Relaxed structures: Sn5Ge4Si3

In Sn5Ge4Si3, every Sn atom was replaced by C or Pb. Each began in the structure of Sn5Ge4Si3, and the atoms and the lattice relaxed within its symmetry.

Sn5Ge4Si3 (P3m1), relaxed in r2SCAN+SOC:
{"group": "P3m1", "cell": {"a": 4.211, "c": 21.035}, "sites": [["Ge", "1a", 0, 0, 0.4924], ["Ge", "1a", 0, 0, 0.6958], ["Ge", "1c", "2/3", "1/3", 0.8454], ["Ge", "1c", "2/3", "1/3", 0.9633], ["Si", "1a", 0, 0, 0.1326], ["Si", "1a", 0, 0, 0.8117], ["Si", "1c", "2/3", "1/3", 0.6621], ["Sn", "1a", 0, 0, 0.0083], ["Sn", "1a", 0, 0, 0.3675], ["Sn", "1c", "2/3", "1/3", 0.1746], ["Sn", "1c", "2/3", "1/3", 0.3087], ["Sn", "1c", "2/3", "1/3", 0.5376]]}

C5Ge4Si3 (P3m1), unstable to distortion according to a learned potential, relaxed in PBEsol:
{"group": "P3m1", "cell": {"a": 3.018, "c": 19.15}, "sites": [["C", "1a", 0, 0, 0.0834], ["C", "1a", 0, 0, 0.3252], ["C", "1c", "2/3", "1/3", 0.2162], ["C", "1c", "2/3", "1/3", 0.2971], ["C", "1c", "2/3", "1/3", 0.4681], ["Ge", "1a", 0, 0, 0.4289], ["Ge", "1a", 0, 0, 0.6715], ["Ge", "1c", "2/3", "1/3", 0.0438], ["Ge", "1c", "2/3", "1/3", 0.9124], ["Si", "1a", 0, 0, 0.1806], ["Si", "1a", 0, 0, 0.8072], ["Si", "1c", "2/3", "1/3", 0.5656]]}

C5Ge4Si3 (P3m1), unstable to distortion according to a learned potential, relaxed in r2SCAN+SOC:
{"group": "P3m1", "cell": {"a": 3.047, "c": 18.935}, "sites": [["C", "1a", 0, 0, 0.0801], ["C", "1a", 0, 0, 0.3252], ["C", "1c", "2/3", "1/3", 0.2136], ["C", "1c", "2/3", "1/3", 0.2958], ["C", "1c", "2/3", "1/3", 0.4685], ["Ge", "1a", 0, 0, 0.43], ["Ge", "1a", 0, 0, 0.6756], ["Ge", "1c", "2/3", "1/3", 0.0409], ["Ge", "1c", "2/3", "1/3", 0.9099], ["Si", "1a", 0, 0, 0.1788], ["Si", "1a", 0, 0, 0.8141], ["Si", "1c", "2/3", "1/3", 0.5675]]}

Pb5Ge4Si3 (P3m1), unstable to distortion according to a learned potential, relaxed in PBEsol:
{"group": "P3m1", "cell": {"a": 3.992, "c": 24.426}, "sites": [["Ge", "1a", 0, 0, 0.51], ["Ge", "1a", 0, 0, 0.7099], ["Ge", "1c", "2/3", "1/3", 0.8411], ["Ge", "1c", "2/3", "1/3", 0.9414], ["Pb", "1a", 0, 0, 0.3941], ["Pb", "1a", 0, 0, 0.9959], ["Pb", "1c", "2/3", "1/3", 0.1589], ["Pb", "1c", "2/3", "1/3", 0.289], ["Pb", "1c", "2/3", "1/3", 0.5681], ["Si", "1a", 0, 0, 0.1043], ["Si", "1a", 0, 0, 0.8092], ["Si", "1c", "2/3", "1/3", 0.6781]]}

Pb5Ge4Si3 (P3m1), unstable to distortion according to a learned potential, relaxed in r2SCAN+SOC:
{"group": "P3m1", "cell": {"a": 4.06, "c": 24.099}, "sites": [["Ge", "1a", 0, 0, 0.5123], ["Ge", "1a", 0, 0, 0.7093], ["Ge", "1c", "2/3", "1/3", 0.8421], ["Ge", "1c", "2/3", "1/3", 0.944], ["Pb", "1a", 0, 0, 0.395], ["Pb", "1a", 0, 0, 0.9953], ["Pb", "1c", "2/3", "1/3", 0.1556], ["Pb", "1c", "2/3", "1/3", 0.287], ["Pb", "1c", "2/3", "1/3", 0.5664], ["Si", "1a", 0, 0, 0.105], ["Si", "1a", 0, 0, 0.8103], ["Si", "1c", "2/3", "1/3", 0.6778]]}

Pb5Ge4Si3 (P3m1), held on the lattice of Sn5Ge4Si3, relaxed in r2SCAN:
{"group": "P3m1", "cell": {"a": 4.214, "c": 21.046}, "sites": [["Ge", "1a", 0, 0, 0.5001], ["Ge", "1a", 0, 0, 0.6988], ["Ge", "1c", "2/3", "1/3", 0.8401], ["Ge", "1c", "2/3", "1/3", 0.9553], ["Pb", "1a", 0, 0, 0.0018], ["Pb", "1a", 0, 0, 0.3757], ["Pb", "1c", "2/3", "1/3", 0.1675], ["Pb", "1c", "2/3", "1/3", 0.3046], ["Pb", "1c", "2/3", "1/3", 0.5471], ["Si", "1a", 0, 0, 0.1256], ["Si", "1a", 0, 0, 0.812], ["Si", "1c", "2/3", "1/3", 0.6715]]}

Pb5Ge4Si3 (P3m1), held on the lattice of Sn5Ge4Si3, relaxed in PBEsol:
{"group": "P3m1", "cell": {"a": 4.188, "c": 21.078}, "sites": [["Ge", "1a", 0, 0, 0.5026], ["Ge", "1a", 0, 0, 0.6989], ["Ge", "1c", "2/3", "1/3", 0.8364], ["Ge", "1c", "2/3", "1/3", 0.9517], ["Pb", "1a", 0, 0, 0.0002], ["Pb", "1a", 0, 0, 0.3784], ["Pb", "1c", "2/3", "1/3", 0.1666], ["Pb", "1c", "2/3", "1/3", 0.3038], ["Pb", "1c", "2/3", "1/3", 0.5508], ["Si", "1a", 0, 0, 0.1235], ["Si", "1a", 0, 0, 0.8118], ["Si", "1c", "2/3", "1/3", 0.6753]]}

Pb5Ge4Si3 (P3m1), held on the lattice of Sn5Ge4Si3, relaxed in r2SCAN+SOC:
{"group": "P3m1", "cell": {"a": 4.212, "c": 21.044}, "sites": [["Ge", "1a", 0, 0, 0.5001], ["Ge", "1a", 0, 0, 0.6986], ["Ge", "1c", "2/3", "1/3", 0.8402], ["Ge", "1c", "2/3", "1/3", 0.9556], ["Pb", "1a", 0, 0, 0.0021], ["Pb", "1a", 0, 0, 0.3753], ["Pb", "1c", "2/3", "1/3", 0.1675], ["Pb", "1c", "2/3", "1/3", 0.3047], ["Pb", "1c", "2/3", "1/3", 0.5469], ["Si", "1a", 0, 0, 0.1258], ["Si", "1a", 0, 0, 0.812], ["Si", "1c", "2/3", "1/3", 0.6712]]}
